Relaxed structures: Cu7In

In Cu7In, one Cu atom in 28 (next to 10 Cu and 2 In) was replaced by Li, Mn or Fe. All runs used one cell of 32 atoms, in which the atoms and the lattice relaxed.

Li substituting for Cu (next to 10 Cu and 2 In) in Cu7In (Fm-3m), 1 in 28, relaxed in r2SCAN:
{"group": "Cmmm", "cell": {"a": 10.46, "b": 10.481, "c": 7.427}, "sites": [["Cu", "2a", 0, 0, 0], ["Cu", "2c", 0, 0.5, 0.5], ["Cu", "2d", 0, 0, 0.5], ["Cu", "4e", 0.25, 0.25, 0], ["Cu", "4f", 0.25, 0.25, 0.5], ["Cu", "4h", 0.2493, 0, 0.5], ["Cu", "4i", 0, 0.2472, 0], ["Cu", "16r", 0.1248, 0.1247, 0.2501], ["Cu", "16r", 0.1265, 0.3741, 0.2517], ["In", "4g", 0.2491, 0.5, 0], ["In", "4j", 0, 0.2502, 0.5], ["Li", "2b", 0, 0.5, 0]]}

Li substituting for Cu (next to 10 Cu and 2 In) in Cu7In (Fm-3m), 1 in 28, relaxed in PBEsol:
{"group": "Cmmm", "cell": {"a": 10.402, "b": 10.428, "c": 7.401}, "sites": [["Cu", "2a", 0, 0, 0], ["Cu", "2c", 0, 0.5, 0.5], ["Cu", "2d", 0, 0, 0.5], ["Cu", "4e", 0.25, 0.25, 0], ["Cu", "4f", 0.25, 0.25, 0.5], ["Cu", "4h", 0.2494, 0, 0.5], ["Cu", "4i", 0, 0.2475, 0], ["Cu", "16r", 0.1248, 0.1247, 0.25], ["Cu", "16r", 0.1263, 0.3742, 0.2517], ["In", "4g", 0.2488, 0.5, 0], ["In", "4j", 0, 0.25, 0.5], ["Li", "2b", 0, 0.5, 0]]}

Mn substituting for Cu (next to 10 Cu and 2 In) in Cu7In (Fm-3m), 1 in 28, spin-polarized, relaxed in r2SCAN:
{"group": "Cmmm", "cell": {"a": 10.509, "b": 10.574, "c": 7.377}, "sites": [["Cu", "2b", 0, 0.5, 0], ["Cu", "2c", 0, 0.5, 0.5], ["Cu", "2d", 0, 0, 0.5], ["Cu", "4e", 0.25, 0.25, 0], ["Cu", "4f", 0.25, 0.25, 0.5], ["Cu", "4g", 0.2478, 0.5, 0], ["Cu", "4j", 0, 0.2506, 0.5], ["Cu", "16r", 0.1253, 0.3757, 0.2519], ["Cu", "16r", 0.1256, 0.1274, 0.251], ["In", "4h", 0.2487, 0, 0.5], ["In", "4i", 0, 0.2554, 0], ["Mn", "2a", 0, 0, 0]]}

Mn substituting for Cu (next to 10 Cu and 2 In) in Cu7In (Fm-3m), 1 in 28, spin-polarized, relaxed in PBEsol:
{"group": "Cmmm", "cell": {"a": 10.443, "b": 10.493, "c": 7.349}, "sites": [["Cu", "2b", 0, 0.5, 0], ["Cu", "2c", 0, 0.5, 0.5], ["Cu", "2d", 0, 0, 0.5], ["Cu", "4e", 0.25, 0.25, 0], ["Cu", "4f", 0.25, 0.25, 0.5], ["Cu", "4g", 0.2494, 0.5, 0], ["Cu", "4j", 0, 0.2503, 0.5], ["Cu", "16r", 0.1251, 0.1262, 0.2503], ["Cu", "16r", 0.1253, 0.3755, 0.2512], ["In", "4h", 0.2491, 0, 0.5], ["In", "4i", 0, 0.2536, 0], ["Mn", "2a", 0, 0, 0]]}

Fe substituting for Cu (next to 10 Cu and 2 In) in Cu7In (Fm-3m), 1 in 28, spin-polarized, relaxed in r2SCAN:
{"group": "Cmmm", "cell": {"a": 10.461, "b": 10.462, "c": 7.437}, "sites": [["Cu", "2b", 0, 0.5, 0], ["Cu", "2c", 0, 0.5, 0.5], ["Cu", "2d", 0, 0, 0.5], ["Cu", "4e", 0.25, 0.25, 0], ["Cu", "4f", 0.25, 0.25, 0.5], ["Cu", "4g", 0.2499, 0, 0], ["Cu", "4j", 0, 0.2498, 0.5], ["Cu", "16r", 0.1251, 0.1251, 0.2496], ["Cu", "16r", 0.1252, 0.3751, 0.2507], ["Fe", "2a", 0, 0, 0], ["In", "4h", 0.2495, 0, 0.5], ["In", "4i", 0, 0.252, 0]]}

Fe substituting for Cu (next to 10 Cu and 2 In) in Cu7In (Fm-3m), 1 in 28, spin-polarized, relaxed in PBEsol:
{"group": "Cmmm", "cell": {"a": 10.404, "b": 10.41, "c": 7.395}, "sites": [["Cu", "2a", 0, 0, 0], ["Cu", "2c", 0, 0.5, 0.5], ["Cu", "2d", 0, 0, 0.5], ["Cu", "4e", 0.25, 0.25, 0], ["Cu", "4f", 0.25, 0.25, 0.5], ["Cu", "4h", 0.2497, 0.5, 0.5], ["Cu", "4i", 0, 0.251, 0], ["Cu", "16r", 0.1246, 0.3751, 0.2492], ["Cu", "16r", 0.1249, 0.1251, 0.2503], ["Fe", "2b", 0, 0.5, 0], ["In", "4g", 0.249, 0, 0], ["In", "4j", 0, 0.2504, 0.5]]}
